Tetragonal Ta3W2Ru from first principles

The starting structure is a calculated one from the Open Quantum Materials Database.

Method
r2SCAN: meta-GGA DFT (our DFT code), gave the structure
HSE06: hybrid DFT (our DFT code), at the r2SCAN geometry
PBEsol: plane-wave DFT (our DFT code), relaxed for itself
PET-OMAD-S: machine-learned potential, relaxed for itself

Computing times, on virtual CPUs of a shared AMD EPYC server
Method | k-points | One run
r2SCAN (our DFT code) | 13×13×4 | 47 s on 1 CPU
r2SCAN (VASP) | 13×13×4 | not given
PBEsol (our DFT code) | 13×13×4 | 33 s on 1 CPU
r2SCAN+SOC (our DFT code) | 13×13×4 | 95 s on 1 CPU
HSE06 (our DFT code) | 12×12×4 | 33 s on 8 CPUs
HSEsol (our DFT code) | 12×12×4 | 35 s on 8 CPUs
PET-OMAD-S | n/a | under 1 s on 1 CPU
One run is the wall time to compute the 6-atom cell from scratch, at fixed geometry with those k-points, plus any analysis of its bands, orbitals and charges, which differs between methods.

HSE06 tends to make a metal's bands too wide and its moments too large, so a GGA is often nearer to measurement. The density of states is a broadened average over interpolated bands, and can be 20% or more from the value at the Fermi level itself.

Properties
Property | r2SCAN | HSE06 | PBEsol | PET-OMAD-S
Formation energy (eV/atom) | −0.251 | n/a | −0.216 | −0.211
Volume per atom (Å³) | 16.46 | n/a | 16.20 | 16.20
Bulk modulus (GPa) | n/a | n/a | 269 | 242
Density of states at E_F (states/eV per atom) | 0.48 | 0.38 | 0.54 | n/a
Shear modulus (GPa) | n/a | n/a | 100 | 85
Debye temperature from elasticity (K) | n/a | n/a | 317 | 292
Highest phonon at Γ (cm⁻¹) | n/a | n/a | 217 | 201

It has no band gap in r2SCAN, and the states at the Fermi level are mainly W d and Ta d. It has none in HSE06 or HSEsol either.

Stability
At 0 K, PBEsol finds no imaginary vibration at the zone centre.

Structure
The crystal is tetragonal (P4/mmm). Its primitive cell in POSCAR format:
Ta3W2Ru
1.0
3.1992 0 0
0 3.1992 0
0 0 9.6501
Ru Ta W
1 3 2
Direct
0.5 0.5 0.5
0 0 0
0 0 0.3343
0 0 0.6657
0.5 0.5 0.1694
0.5 0.5 0.8306